Hexagonal PtAgIn6 from first principles

This crystal was derived from PtAgZn6 (P-6m2) by replacing Zn by In.

Our DFT code relaxed the cell in PBEsol, with our DFT code's soft PAW datasets, plane waves to 420 eV, Gaussian smearing of 0.1 eV. A copy was also relaxed with the hybrid HSE06 (our DFT code), the hybrid HSE12s+SOC (our DFT code) and the machine-learned potential PET-OMAD-S.

Computing times, on virtual CPUs of a shared AMD EPYC server
Method | k-points | One run
PBEsol (our DFT code) | 7×7×8 | 50 s on 1 CPU
r2SCAN (VASP) | 7×7×8 | not given
MS0 (VASP) | 7×7×8 | not given
HSE06 (our DFT code) | 6×6×7 | 55 s on 8 CPUs
HSE12s+SOC (our DFT code) | 6×6×7 | 4.6 min on 16 CPUs
PET-OMAD-S | n/a | under 1 s on 1 CPU
One run is the wall time to compute the 8-atom cell from scratch, at fixed geometry with those k-points, plus any analysis of its bands, orbitals and charges, which differs between methods.

The cell's proportions changed by 24% as it relaxed. A machine-learned potential finds that this structure, once disturbed, distorts and gains at least 107 meV per atom. HSE06 tends to make a metal's bands too wide and its moments too large, so a GGA is often nearer to measurement. HSE12s+SOC tends to make a metal's bands too wide and its moments too large, so a GGA is often nearer to measurement. HSE12s is a refit of the screened hybrid HSE06, with more exact exchange of half the range. The density of states is a broadened average over interpolated bands, and can be 20% or more from the value at the Fermi level itself.

The crystal is hexagonal (P-6m2). Its primitive cell in JSON:
{"lattice_angstrom": [[6.8532, 0.0, 0.0], [-3.4266, 5.935, 0.0], [0.0, 0.0, 4.4613]], "species": ["In", "In", "In", "In", "In", "In", "Ag", "Pt"], "fractional": [[0.4926, 0.5074, 0.0], [0.0148, 0.5074, 0.0], [0.4926, 0.9852, 0.0], [0.8484, 0.1516, 0.5], [0.3031, 0.1516, 0.5], [0.8484, 0.6969, 0.5], [0.3333, 0.6667, 0.5], [0.0, 0.0, 0.0]]}

At 0 K, PBEsol finds it unstable, with imaginary vibration at the zone centre (down to 51i cm⁻¹).

Method | Formation energy (eV/atom) | Volume per atom (Å³) | Density of states at E_F (states/eV per atom) | Highest phonon at Γ (cm⁻¹)
PBEsol | 0.011 | 22.68 | 0.40 | 151
HSE06 | −0.024 | 23.56 | 0.38 | n/a
HSE12s+SOC | n/a | 23.52 | 0.40 | n/a
PET-OMAD-S | 0.012 | 22.85 | n/a | 152

It has no band gap in PBEsol. It has none in HSE06 or HSE12s+SOC either.